InAl3P2Sb2 (Pm)

This crystal was modelled from InGa3P2Sb2 (Pm; itself made from GaP by substitution) by replacing Ga by Al.

We optimised the atoms and lattice with plane-wave PBE in VASP, keeping the symmetry. We then ran r2SCAN+D3(BJ) (VASP) on the result. For comparison we relaxed it with the machine-learned potential MACE-MPA-0.

Computing times, on virtual CPUs of a shared server
Method | k-points | One run
PBE (VASP) | 5×9×5 | 4.2 min on 2 CPUs
r2SCAN+D3(BJ) (VASP) | 5×9×5 | 5 min on 6 CPUs
MACE-MPA-0 | n/a | under 1 s on 1 CPU
One run is the wall time to compute the 8-atom cell from scratch, at fixed geometry with those k-points, plus any analysis of its bands, orbitals and charges, which differs between methods.

The formation energy's elemental references include orthorhombic P.

data_InAl3P2Sb2
_symmetry_space_group_name_H-M 'Pm'
_symmetry_Int_Tables_number 6
_cell_length_a 6.851
_cell_length_b 4.178
_cell_length_c 7.354
_cell_angle_alpha 90
_cell_angle_beta 90.46
_cell_angle_gamma 90
loop_
_atom_site_label
_atom_site_fract_x
_atom_site_fract_y
_atom_site_fract_z
P1 0.1242 0 0.8037
P2 0.6235 0.5 0.6815
Al1 0.4815 0 0.8101
Al2 0.9811 0.5 0.6853
Al3 0.5244 0.5 0.3657
In1 0.0193 0 0.1373
Sb1 0.1382 0.5 0.3573
Sb2 0.6118 0 0.1592

In has 1 P at 2.56 and 3 Sb at 2.76 to 2.80 Å.

Property | Method and value
Band gap (eV) | PBE gives 0.08, r2SCAN+D3(BJ) gives 0.38
Formation energy (eV/atom) | PBE gives −0.259, MACE-MPA-0 gives −0.282
Volume per atom (Å³) | PBE gives 26.31, MACE-MPA-0 gives 25.96
Bulk modulus (GPa) | MACE-MPA-0 gives 65
Harmonic-mean hole mass (m_e) | r2SCAN+D3(BJ) gives 0.21

The PBE gap is so narrow that the bands may be crossed or inverted.

At 0 K, MACE-MPA-0 finds no imaginary vibration in a supercell of 32 atoms.